Computed properties of La2YRhPd2Sn3 (Amm2)

The starting structure is a calculated one from the Open Quantum Materials Database.

Method
Our DFT code relaxed the cell in r2SCAN, with our DFT code's soft PAW datasets, plane waves to 500 eV, Gaussian smearing of 0.1 eV. That geometry also served for the hybrid HSE06 (our DFT code). A copy was also relaxed with PBEsol (our DFT code) and the machine-learned potential MACE-MPA-0.

Computing times, on virtual CPUs of a shared AMD EPYC server
Method | k-points | One run
r2SCAN (our DFT code) | 7×5×5 | 80 s on 1 CPU
r2SCAN (VASP) | 7×5×5 | not given
PBEsol (our DFT code) | 7×5×5 | 73 s on 1 CPU
r2SCAN+SOC (our DFT code) | 7×5×5 | 1.9 min on 2 CPUs
HSE06 (our DFT code) | 7×5×5 | 1.7 min on 6 CPUs
HISS (our DFT code) | 7×5×5 | 88 s on 6 CPUs
MACE-MPA-0 | n/a | under 1 s on 1 CPU
One run is the wall time to compute the 9-atom cell from scratch, at fixed geometry with those k-points, plus any analysis of its bands, orbitals and charges, which differs between methods.

HSE06 tends to make a metal's bands too wide and its moments too large, so a GGA is often nearer to measurement. The density of states is a broadened average over interpolated bands, and can be 20% or more from the value at the Fermi level itself.

Properties
Property | r2SCAN | HSE06 | PBEsol | MACE-MPA-0
Formation energy (eV/atom) | −0.990 | n/a | −0.963 | −0.943
Volume per atom (Å³) | 22.99 | n/a | 22.24 | 23.53
Bulk modulus (GPa) | n/a | n/a | 101 | 81
Density of states at E_F (states/eV per atom) | 0.41 | 0.33 | 0.46 | n/a
Shear modulus (GPa) | n/a | n/a | 43 | 35
Debye temperature from elasticity (K) | n/a | n/a | 263 | 240
Highest phonon at Γ (cm⁻¹) | n/a | n/a | 196 | 177

It has no band gap in r2SCAN. It has none in HSE06 or HISS either.

Stability
At 0 K, PBEsol finds no imaginary vibration at the zone centre.

Structure
{"space_group": "Amm2 (No. 38)", "abc_angstrom": [4.113, 13.25, 7.593], "angles": [90, 90, 90], "sites": [["Y", "2a", 0, 0, 0.3881], ["Rh", "2a", 0, 0, 0.7875], ["Pd", "4e", 0.5, 0.1623, 0.294], ["Sn", "2b", 0.5, 0, 0.0436], ["Sn", "4e", 0.5, 0.3787, 0.166], ["La", "4d", 0, 0.2943, 0.4998]]}